Relaxed structures: ScB2N3

In ScB2N3, every Sc atom was replaced by In or Sb. Each began in the structure of ScB2N3, and the atoms and the lattice relaxed within its symmetry.

ScB2N3 (C2/m), unstable to distortion according to a learned potential, relaxed in PBEsol (VASP):
{"group": "C2/m", "cell": {"a": 11.148, "b": 2.598, "c": 7.797, "beta": 110.61}, "sites": [["B", "4i", 0.1312, 0, 0.0259], ["B", "4i", 0.2427, 0, 0.697], ["N", "4i", 0.1087, 0.5, 0.9353], ["N", "4i", 0.114, 0, 0.5777], ["N", "4i", 0.1828, 0, 0.2369], ["Sc", "4i", 0.0228, 0.5, 0.3392]]}

InB2N3 (C2/m), unstable to distortion according to a learned potential, relaxed in PBEsol (VASP) (doubtful):
{"group": "C2/m", "cell": {"a": 14.229, "b": 2.664, "c": 8.802, "beta": 123.2}, "sites": [["B", "4i", 0.1233, 0, 0.0159], ["B", "4i", 0.2262, 0, 0.7152], ["In", "4i", 0.0066, 0.5, 0.3512], ["N", "4i", 0.0836, 0.5, 0.9281], ["N", "4i", 0.1085, 0, 0.5747], ["N", "4i", 0.2174, 0, 0.2058]]}

SbB2N3 (C2/m), unstable to distortion according to a learned potential, relaxed in PBEsol (VASP) (doubtful):
{"group": "C2/m", "cell": {"a": 13.835, "b": 2.692, "c": 10.437, "beta": 124.79}, "sites": [["B", "4i", 0.1128, 0, 0.9816], ["B", "4i", 0.2245, 0, 0.7947], ["N", "4i", 0.0699, 0.5, 0.9058], ["N", "4i", 0.1003, 0, 0.6683], ["N", "4i", 0.217, 0, 0.1428], ["Sb", "4i", 0.011, 0.5, 0.3363]]}
